Trigonal AgNbP2 from first principles

This crystal was derived from AgTaN2 (R-3m; itself made from NaNbN2 by substitution) by replacing N by P, then replacing Ta by Nb.

Method
We optimised the atoms and lattice with plane-wave PBEsol in VASP, keeping the symmetry. For comparison we relaxed it with the machine-learned potential PET-OMat-S.

Computing times, on virtual CPUs of a shared server
Method | k-points | One run
PBEsol (VASP) | 14×14×14 | 3.7 min on 2 CPUs
TPSS (VASP) | 14×14×14 | 6.8 min on 4 CPUs
PET-OMat-S | n/a | under 1 s on 1 CPU
One run is the wall time to compute the 4-atom cell from scratch, at fixed geometry with those k-points, plus any analysis of its bands, orbitals and charges, which differs between methods.

A machine-learned potential finds that this structure, once disturbed, distorts and gains at least 87 meV per atom. The density of states is a broadened average over interpolated bands, and can be 20% or more from the value at the Fermi level itself. The formation energy's elemental references include orthorhombic P. The Fermi velocity is from interpolated bands, which at times puts it 10 to 20% too low.

Structure
Trigonal, R-3m (No. 166, hexagonal axes), with a = 3.120 Å, c = 23.365 Å
P 6c (0, 0, 0.2578)
Ag 3b (0, 0, 1/2)
Nb 3a (0, 0, 0)

Properties
Property | Method and value
Formation energy (eV/atom) | PBEsol gives −0.201, PET-OMat-S gives −0.178
Volume per atom (Å³) | PBEsol gives 16.42, PET-OMat-S gives 17.12
Density of states at E_F (states/eV per atom) | PBEsol gives 0.37
Highest phonon at Γ (cm⁻¹) | PET-OMat-S gives 328
Mean Fermi velocity (10⁵ m/s) | PBEsol gives 3.5

It has no band gap in PBEsol, and the states at the Fermi level are mainly Nb d and P p.

Stability
At 0 K, local-orbital vdW-DF-C09 in the program SIESTA finds it unstable, with imaginary vibration at the zone centre (down to 31i cm⁻¹).